Relaxed structures: BN

One point defect at a time was put into BN: B vacancy; N vacancy; B interstitial. The perfect cell has 36 atoms. Its lattice was held, and the atoms relaxed.

A neutral B interstitial in BN (P63mc), 36-atom cell, spin-polarized, relaxed in PBEsol (GPAW):
37
Lattice="0 4.3997 4.2019 -3.8102 2.1998 -4.2019 -3.8102 -2.1998 4.2019" pbc="T T T"
B -2.54 1.443 -2.091
B -3.808 3.663 -2.103
B -5.025 1.472 -2.033
B -6.35 0.723 0.009
B -3.837 0.757 -0.001
B -1.243 0.757 -0.001
B -5.074 2.907 -0.007
B -2.54 2.952 -0.02
B -3.822 5.142 0.007
N -5.083 1.48 0.528
N -2.54 1.466 0.475
N -3.828 3.675 0.51
B -2.54 1.384 1.993
B -5.082 1.463 2.099
B -3.817 3.636 2.063
B -1.263 3.636 2.063
B -6.35 3.662 2.094
B -3.866 -0.728 2.169
N -2.54 2.805 2.397
N -6.35 0.726 2.621
N -3.822 0.722 2.64
N -1.258 0.722 2.64
N -5.075 2.93 2.632
N -3.792 5.086 2.656
B -2.54 2.454 3.782
B -3.816 0.707 4.195
B -5.068 2.943 4.209
B -2.54 3.663 4.556
N -3.807 -0.72 4.73
N -2.54 1.329 4.72
N -5.062 1.476 4.712
N -6.35 3.652 4.739
N -3.959 3.802 4.887
N -1.122 3.802 4.887
N -3.816 0.73 6.834
N -2.54 2.923 6.837
N -5.098 2.886 6.858
